NbIr2Al5 (I4/mmm)

NbIr2Al5 was built from NbNi2Al5 (I4/mmm) by replacing Ni by Ir.

Method
We optimised the atoms and lattice with plane-wave r2SCAN in our DFT code, keeping the symmetry. We then ran RPA@r2SCAN (VASP) on the result. For comparison we relaxed it with the hybrid HSE06 (our DFT code) and PBEsol (our DFT code).

Computing times, on virtual CPUs of a shared AMD EPYC server
Method | k-points | One run
r2SCAN (our DFT code) | 10×10×10 | 54 s on 1 CPU
PBEsol (our DFT code) | 10×10×10 | 25 s on 1 CPU
revTPSS (VASP) | 10×10×10 | not given
SCAN+rVV10 (VASP) | 10×10×10 | not given
HSE06 (our DFT code) | 8×8×8 | 50 s on 6 CPUs
RPA@r2SCAN (VASP) | n/a | not given
One run is the wall time to compute the 8-atom cell from scratch, at fixed geometry with those k-points, plus any analysis of its bands, orbitals and charges, which differs between methods. The RPA's time for a cell covers about twenty starts of its program, on the primitive cell and several k-meshes, which count as one run.

The RPA's numerical error is about 5 meV per atom in a crystal with a clear gap and 15 in one without, or at times three times that, so it doesn't resolve smaller differences. HSE06 tends to make a metal's bands too wide and its moments too large, so a GGA is often nearer to measurement. The density of states is a broadened average over interpolated bands, and can be 20% or more from the value at the Fermi level itself.

Properties
Property | Method and value
Formation energy (eV/atom) | r2SCAN gives −0.727, HSE06 gives −0.808, PBEsol gives −0.642, RPA@r2SCAN gives −0.684
Volume per atom (Å³) | r2SCAN gives 14.89, HSE06 gives 14.84, PBEsol gives 14.80
Bulk modulus (GPa) | r2SCAN gives 169, HSE06 gives 169, PBEsol gives 166
Density of states at E_F (states/eV per atom) | r2SCAN gives 0.10, HSE06 gives 0.06, PBEsol gives 0.14
Shear modulus (GPa) | r2SCAN gives 110, HSE06 gives 112, PBEsol gives 104
Debye temperature from elasticity (K) | r2SCAN gives 481, HSE06 gives 486, PBEsol gives 468
Highest phonon at Γ (cm⁻¹) | HSE06 gives 395, PBEsol gives 381

It has no band gap in r2SCAN, and the states at the Fermi level are mainly Al p, Nb d and Ir d. It has none in HSE06 either.

Stability
At 0 K, PBEsol finds no imaginary vibration at the zone centre.

Structure
The crystal is tetragonal, I4/mmm (No. 139), with a = 4.034 Å, c = 14.642 Å. Its sites are Al 2b (0, 0, 1/2), 8g (0, 1/2, 0.1413); Ir 4e (0, 0, 0.2431); Nb 2a (0, 0, 0).